Relaxed structures: MgPt2Ga

Films of MgPt2Ga were cut with (10-10) or (11-20) faces. Each has the bulk's composition, and bare surfaces. Indices refer to the conventional cell of the ordered crystal (P63/mmc). The in-plane lattice was held at the bulk's, and all atoms relaxed.

The (10-10) surface of MgPt2Ga (P63/mmc), 11.0 Å film, relaxed in r2SCAN:
24
Lattice="4.2435 0 0 0 8.5138 0 0 0 22.7922" pbc="T T F"
Pt 0 5.064 6.59
Pt 0 7.706 6.59
Mg 0 2.128 6.707
Ga 2.122 4.413 7.677
Ga 2.122 8.358 7.677
Pt 0 0.729 8.946
Pt 0 3.528 8.946
Mg 0 6.385 9.003
Mg 2.122 2.128 10.145
Pt 2.122 4.997 10.177
Pt 2.122 7.774 10.177
Ga 0 0 11.396
Ga 0 4.257 11.396
Pt 2.122 0.74 12.616
Pt 2.122 3.517 12.616
Mg 2.122 6.385 12.648
Mg 0 2.128 13.789
Pt 0 4.986 13.846
Pt 0 7.784 13.846
Ga 2.122 0.156 15.116
Ga 2.122 4.101 15.116
Mg 0 6.385 16.085
Pt 0 0.807 16.202
Pt 0 3.449 16.202

The (10-10) surface of MgPt2Ga (P63/mmc), 11.0 Å film, relaxed in PBEsol:
24
Lattice="4.2401 0 0 0 8.4479 0 0 0 22.7922" pbc="T T F"
Pt 0 5.027 6.6
Pt 0 7.645 6.6
Mg 0 2.112 6.69
Ga 2.12 4.384 7.676
Ga 2.12 8.288 7.676
Pt 0 0.72 8.947
Pt 0 3.504 8.947
Mg 0 6.336 9.013
Mg 2.12 2.112 10.15
Pt 2.12 4.951 10.177
Pt 2.12 7.72 10.177
Ga 0 0 11.396
Ga 0 4.224 11.396
Pt 2.12 0.727 12.615
Pt 2.12 3.497 12.615
Mg 2.12 6.336 12.642
Mg 0 2.112 13.779
Pt 0 4.944 13.845
Pt 0 7.728 13.845
Ga 2.12 0.16 15.116
Ga 2.12 4.064 15.116
Mg 0 6.336 16.103
Pt 0 0.803 16.192
Pt 0 3.421 16.192

The (11-20) surface of MgPt2Ga (P63/mmc), 10.6 Å film, relaxed in r2SCAN:
40
Lattice="8.5138 0 0 0 7.35 0 0 0 21.4803" pbc="T T F"
Mg 6.385 1.113 6.628
Pt 0.731 1.248 6.555
Pt 3.526 1.248 6.555
Ga 0 3.675 6.552
Ga 4.257 3.675 6.552
Pt 4.988 6.102 6.555
Pt 7.783 6.102 6.555
Mg 2.128 6.237 6.628
Ga 0 0 8.618
Ga 4.257 0 8.618
Mg 2.128 2.451 8.627
Pt 5.023 2.453 8.649
Pt 7.747 2.453 8.649
Pt 0.766 4.897 8.649
Pt 3.49 4.897 8.649
Mg 6.385 4.899 8.627
Pt 0.748 1.219 10.74
Pt 3.509 1.219 10.74
Mg 6.385 1.208 10.74
Ga 0 3.675 10.74
Ga 4.257 3.675 10.74
Mg 2.128 6.142 10.74
Pt 5.004 6.131 10.74
Pt 7.766 6.131 10.74
Pt 5.023 2.453 12.832
Pt 7.747 2.453 12.832
Pt 0.766 4.897 12.832
Pt 3.49 4.897 12.832
Ga 0 0 12.862
Ga 4.257 0 12.862
Mg 2.128 2.451 12.854
Mg 6.385 4.899 12.854
Mg 6.385 1.113 14.852
Pt 0.731 1.248 14.925
Pt 3.526 1.248 14.925
Ga 0 3.675 14.929
Ga 4.257 3.675 14.929
Pt 4.988 6.102 14.925
Pt 7.783 6.102 14.925
Mg 2.128 6.237 14.852

The (11-20) surface of MgPt2Ga (P63/mmc), 10.6 Å film, relaxed in PBEsol:
40
Lattice="8.4479 0 0 0 7.3441 0 0 0 21.4803" pbc="T T F"
Ga 0 3.672 6.537
Ga 4.224 3.672 6.537
Mg 6.336 1.121 6.61
Pt 0.723 1.242 6.558
Pt 3.501 1.242 6.558
Pt 4.947 6.102 6.558
Pt 7.725 6.102 6.558
Mg 2.112 6.223 6.61
Ga 0 0 8.624
Ga 4.224 0 8.624
Mg 2.112 2.451 8.629
Pt 4.976 2.451 8.647
Pt 7.695 2.451 8.647
Pt 0.752 4.893 8.647
Pt 3.471 4.893 8.647
Mg 6.336 4.893 8.629
Pt 0.735 1.22 10.74
Pt 3.489 1.22 10.74
Mg 6.336 1.21 10.74
Ga 0 3.672 10.74
Ga 4.224 3.672 10.74
Mg 2.112 6.134 10.74
Pt 4.959 6.124 10.74
Pt 7.713 6.124 10.74
Pt 4.976 2.451 12.834
Pt 7.695 2.451 12.834
Pt 0.752 4.893 12.834
Pt 3.471 4.893 12.834
Ga 0 0 12.856
Ga 4.224 0 12.856
Mg 2.112 2.451 12.851
Mg 6.336 4.893 12.851
Mg 6.336 1.121 14.87
Pt 0.723 1.242 14.922
Pt 3.501 1.242 14.922
Ga 0 3.672 14.943
Ga 4.224 3.672 14.943
Pt 4.947 6.102 14.922
Pt 7.725 6.102 14.922
Mg 2.112 6.223 14.87
